Magnetic moments of MgV3Mn4O12 (R-3)

The starting structure is that of Mn7CdO12 (R-3), with the Mn on one of its sites replaced by V, and Cd replaced by Mg.

Method
VASP relaxed the atoms and the lattice in PBE+U, with PBE PAW potentials (O, Mg, V_pv, Mn_pv), a 520 eV cutoff, Gaussian smearing of 0.05 eV, U = 3.25 eV on V d, U = 3.9 eV on Mn d and 4×4×4 k-points along the computed cell's own vectors. r2SCAN was run once at that geometry, with no U, from the same starting spins. The spins are collinear and spin–orbit coupling is left out, so no moment has an orbital part. An atom's moment is the part within a sphere round it, so the atoms' moments needn't add up to the cell's. In a test, such moments on V to Ni lay typically 0.2 to 0.4 μB from measured ordered moments. In a test, a search of spin orders like the one below ended with antiparallel spins for three in four known antiferromagnets, and with parallel ones for seven in eight ferromagnets.

Computing times, on virtual CPUs of a shared Intel Xeon server
Method | k-points | Work | Runs | Total CPU time
PBE+U (VASP) | 4×4×4 | 1 cell of 20 atoms, relaxed | 11 | 4.1 h
r2SCAN (VASP) | 4×4×4 | 1 cell of 20 atoms, fixed geometry | 1 | 30 min
A total includes any relaxation, mostly from another method's geometry, and further runs for band edges, spin states, other properties or references, whose cells and meshes can differ.

A machine-learned potential finds that the relaxed structure, once disturbed, distorts and gains about 24 meV per atom or more. In a metal, r2SCAN tends to overstate moments. The PBE+U formation energy is against the pure elements, each relaxed by the same method but with no U on V or Mn. It includes the fitted corrections of Wang et al. (2021) that the Materials Project uses: −0.687 eV for each O, −1.700 eV for each V and −1.668 eV for each Mn. In a test on known compounds, such values lay typically 0.05 eV per atom from measured enthalpies, and over 0.18 in one case of ten. It doesn't show whether the crystal is stable against other compounds.

Structure
The crystal is trigonal (R-3). Its 20-atom cell in JSON:
{"lattice_angstrom": [[5.3201, 3.0716, 2.1668], [-5.3201, 3.0716, 2.1668], [0.0, -6.1431, 2.1668]], "species": ["O", "O", "O", "O", "O", "O", "O", "O", "O", "O", "O", "O", "Mg", "V", "V", "V", "Mn", "Mn", "Mn", "Mn"], "fractional": [[0.8245, 0.1299, 0.3078], [0.3078, 0.8245, 0.1299], [0.1299, 0.3078, 0.8245], [0.1755, 0.8701, 0.6922], [0.6922, 0.1755, 0.8701], [0.8701, 0.6922, 0.1755], [0.8384, 0.5207, 0.7104], [0.7104, 0.8384, 0.5207], [0.5207, 0.7104, 0.8384], [0.1616, 0.4793, 0.2896], [0.2896, 0.1616, 0.4793], [0.4793, 0.2896, 0.1616], [0.0, 0.0, 0.0], [0.5, 0.0, 0.0], [0.0, 0.5, 0.0], [0.0, 0.0, 0.5], [0.0, 0.5, 0.5], [0.5, 0.0, 0.5], [0.5, 0.5, 0.0], [0.5, 0.5, 0.5]]}

Spin moments in μB, in the same order of atoms:
PBE+U: −0.04 −0.04 −0.04 −0.04 −0.04 −0.04 −0.06 −0.06 −0.06 −0.06 −0.06 −0.06 0.01 1.31 1.31 1.31 4.14 4.14 4.14 4.42
r2SCAN: −0.01 −0.01 −0.01 −0.01 −0.01 −0.01 −0.01 −0.01 −0.01 −0.01 −0.01 −0.01 0.01 1.31 1.31 1.31 4.01 4.01 4.01 4.20

Results
Property | Method and value
Net spin moment of the 20-atom cell | PBE+U gives 21.00 μB, r2SCAN gives 21.00 μB
Formation energy | PBE+U gives −2.248 eV/atom
Volume | PBE+U gives 10.62 Å³ per atom

In PBE+U the state given has parallel spins, and no gap or one of under 0.1 eV. Its spins started with sizes of 3 μB on V and 5 μB on Mn. The crystal was first relaxed from a start with parallel spins, and two other patterns of signs were then tried at that geometry. The first state is the one given. The nearest other had antiparallel spins that don't cancel, with a net moment of 8.56 μB for this cell, and lay 57 meV per atom of Mn or V above it. An order that wasn't tried may lie lower. The relaxation kept the symmetry of the atoms and their starting spins. Any distortions of under 0.02 Å were then averaged out.